Relaxed structures: SnTe5

Films of SnTe5 with (100) faces were cut to different thicknesses. Each has the bulk's composition, and bare surfaces. The in-plane lattice was held at the bulk's, and all atoms relaxed.

SnTe5 (P2/m), relaxed in PBEsol:
{"group": "P2/m", "cell": {"a": 5.497, "b": 4.292, "c": 7.943, "beta": 93.47}, "sites": [["Sn", "1a", 0, 0, 0], ["Te", "1f", 0, 0.5, 0.5], ["Te", "2m", 0.3025, 0, 0.3352], ["Te", "2n", 0.3357, 0.5, 0.8537]]}

SnTe5 (P2/m), relaxed in r2SCAN+D3(BJ)-ATM:
{"group": "P2/m", "cell": {"a": 5.659, "b": 4.259, "c": 8.074, "beta": 94.49}, "sites": [["Sn", "1a", 0, 0, 0], ["Te", "1f", 0, 0.5, 0.5], ["Te", "2m", 0.2858, 0, 0.3362], ["Te", "2n", 0.332, 0.5, 0.8638]]}

The (100) surface of SnTe5 (P2/m), 5.5 Å film, relaxed in r2SCAN:
6
Lattice="4.2792 0 0 0 8.1495 0 0 0 16.6824" pbc="T T F"
Te 2.14 0.961 6.695
Te 0 5.248 6.684
Te 2.14 3.732 8.341
Sn 0 7.807 8.341
Te 0 2.216 9.998
Te 2.14 6.502 9.988

The (100) surface of SnTe5 (P2/m), 5.5 Å film, relaxed in PBEsol:
6
Lattice="4.2915 0 0 0 7.9441 0 0 0 16.6824" pbc="T T F"
Te 2.146 0.946 6.699
Te 0 5.085 6.688
Te 2.146 3.638 8.341
Sn 0 7.61 8.341
Te 0 2.19 9.994
Te 2.146 6.33 9.983

The (100) surface of SnTe5 (P2/m), 5.5 Å film, relaxed in r2SCAN+D3(BJ)-ATM:
6
Lattice="4.2584 0 0 0 8.0719 0 0 0 16.6824" pbc="T T F"
Te 2.129 0.956 6.689
Te 0 5.193 6.672
Te 2.129 3.696 8.341
Sn 0 7.732 8.341
Te 0 2.199 10.01
Te 2.129 6.437 9.994

The (100) surface of SnTe5 (P2/m), 11.0 Å film, relaxed in r2SCAN:
12
Lattice="4.2792 0 0 0 8.1495 0 0 0 22.1656" pbc="T T F"
Te 2.14 0.835 6.562
Te 0 5.458 6.723
Te 2.14 3.923 8.257
Sn 0 7.971 8.27
Te 0 2.431 9.945
Te 2.14 6.595 10.099
Te 2.14 0.526 12.067
Te 0 4.69 12.22
Te 2.14 3.198 13.909
Sn 0 7.299 13.896
Te 0 1.663 15.442
Te 2.14 6.286 15.604

The (100) surface of SnTe5 (P2/m), 11.0 Å film, relaxed in PBEsol:
12
Lattice="4.2915 0 0 0 7.9441 0 0 0 22.1656" pbc="T T F"
Te 0 5.277 6.729
Te 2.146 0.929 6.796
Te 2.146 3.736 8.324
Sn 0 7.646 8.413
Te 0 2.317 10.064
Te 2.146 6.242 10.152
Te 2.146 0.699 12.014
Te 0 4.624 12.102
Te 2.146 3.205 13.842
Sn 0 7.24 13.752
Te 0 1.664 15.436
Te 2.146 6.013 15.37

The (100) surface of SnTe5 (P2/m), 11.0 Å film, relaxed in r2SCAN+D3(BJ)-ATM:
12
Lattice="4.2584 0 0 0 8.0719 0 0 0 22.1656" pbc="T T F"
Te 2.129 0.912 6.622
Te 0 5.396 6.699
Te 2.129 3.866 8.278
Sn 0 7.868 8.299
Te 0 2.379 9.98
Te 2.129 6.475 10.086
Te 2.129 0.578 12.079
Te 0 4.674 12.185
Te 2.129 3.187 13.887
Sn 0 7.257 13.867
Te 0 1.657 15.467
Te 2.129 6.141 15.544

The (100) surface of SnTe5 (P2/m), 16.4 Å film, relaxed in r2SCAN:
18
Lattice="4.2792 0 0 0 8.1495 0 0 0 27.6488" pbc="T T F"
Te 2.14 0.417 6.456
Te 0 5.241 6.819
Sn 0 7.85 8.216
Te 2.14 3.765 8.277
Te 0 2.245 9.897
Te 2.14 6.463 10.25
Te 2.14 0.532 12.005
Te 0 4.85 12.153
Te 2.14 3.389 13.824
Sn 0 7.464 13.824
Te 0 1.928 15.496
Te 2.14 6.246 15.643
Te 2.14 0.315 17.398
Te 0 4.533 17.752
Te 2.14 3.013 19.371
Sn 0 7.078 19.433
Te 0 1.537 20.83
Te 2.14 6.361 21.193

The (100) surface of SnTe5 (P2/m), 16.4 Å film, relaxed in PBEsol:
18
Lattice="4.2915 0 0 0 7.9441 0 0 0 27.6488" pbc="T T F"
Te 2.146 0.491 6.735
Te 0 5.048 6.892
Te 2.146 3.583 8.377
Sn 0 7.552 8.444
Te 0 2.182 10.07
Te 2.146 6.167 10.313
Te 2.146 0.591 12.063
Te 0 4.726 12.12
Te 2.146 3.304 13.824
Sn 0 7.276 13.824
Te 0 1.881 15.528
Te 2.146 6.016 15.586
Te 2.146 0.441 17.336
Te 0 4.425 17.579
Sn 0 6.999 19.205
Te 2.146 3.025 19.271
Te 0 1.559 20.756
Te 2.146 6.116 20.914

The (100) surface of SnTe5 (P2/m), 16.4 Å film, relaxed in r2SCAN+D3(BJ)-ATM:
18
Lattice="4.2584 0 0 0 8.0719 0 0 0 27.6488" pbc="T T F"
Te 2.129 0.482 6.499
Te 0 5.205 6.818
Te 2.129 3.736 8.3
Sn 0 7.786 8.254
Te 0 2.248 9.942
Te 2.129 6.405 10.235
Te 2.129 0.545 12.021
Te 0 4.809 12.15
Te 2.129 3.357 13.824
Sn 0 7.393 13.824
Te 0 1.904 15.499
Te 2.129 6.168 15.628
Te 2.129 0.308 17.414
Te 0 4.466 17.707
Te 2.129 2.977 19.349
Sn 0 6.999 19.395
Te 0 1.509 20.831
Te 2.129 6.232 21.15

The (100) surface of SnTe5 (P2/m), 21.9 Å film, relaxed in r2SCAN:
24
Lattice="4.2792 0 0 0 8.1495 0 0 0 33.132" pbc="T T F"
Te 2.14 0.526 6.355
Te 0 5.379 6.681
Te 2.14 3.888 8.139
Sn 0 7.956 8.135
Te 0 2.367 9.796
Te 2.14 6.562 10.103
Te 2.14 0.541 11.928
Te 0 4.836 12.126
Te 2.14 3.422 13.752
Sn 0 7.497 13.763
Te 0 1.913 15.375
Te 2.14 6.23 15.638
Te 2.14 0.205 17.494
Te 0 4.523 17.757
Te 2.14 3.013 19.38
Sn 0 7.087 19.369
Te 0 1.6 21.006
Te 2.14 5.894 21.204
Te 2.14 8.023 23.029
Te 0 4.069 23.336
Te 2.14 2.547 24.993
Sn 0 6.629 24.997
Te 0 1.057 26.451
Te 2.14 5.909 26.777

The (100) surface of SnTe5 (P2/m), 21.9 Å film, relaxed in PBEsol:
24
Lattice="4.2915 0 0 0 7.9441 0 0 0 33.132" pbc="T T F"
Te 2.146 0.535 6.701
Te 0 5.089 6.884
Te 2.146 3.614 8.382
Sn 0 7.594 8.422
Te 0 2.208 10.086
Te 2.146 6.161 10.303
Te 2.146 0.549 12.101
Te 0 4.698 12.166
Te 2.146 3.298 13.841
Sn 0 7.274 13.862
Te 0 1.849 15.568
Te 2.146 5.948 15.67
Te 2.146 0.325 17.462
Te 0 4.424 17.564
Te 2.146 2.975 19.291
Sn 0 6.943 19.27
Te 0 1.575 20.966
Te 2.146 5.725 21.032
Te 2.146 0.112 22.829
Te 0 4.065 23.046
Sn 0 6.623 24.71
Te 2.146 2.659 24.75
Te 0 1.184 26.248
Te 2.146 5.738 26.431

The (100) surface of SnTe5 (P2/m), 21.9 Å film, relaxed in r2SCAN+D3(BJ)-ATM:
24
Lattice="4.2584 0 0 0 8.0719 0 0 0 33.132" pbc="T T F"
Te 2.129 0.573 6.419
Te 0 5.323 6.712
Te 2.129 3.845 8.197
Sn 0 7.879 8.189
Te 0 2.351 9.866
Te 2.129 6.482 10.132
Te 2.129 0.557 11.966
Te 0 4.806 12.14
Te 2.129 3.395 13.773
Sn 0 7.432 13.783
Te 0 1.904 15.42
Te 2.129 6.154 15.637
Te 2.129 0.22 17.495
Te 0 4.47 17.712
Sn 0 7.014 19.349
Te 2.129 2.979 19.359
Te 0 1.568 20.992
Te 2.129 5.817 21.167
Te 2.129 7.964 23
Te 0 4.023 23.266
Te 2.129 2.529 24.935
Sn 0 6.567 24.943
Te 0 1.051 26.42
Te 2.129 5.801 26.713
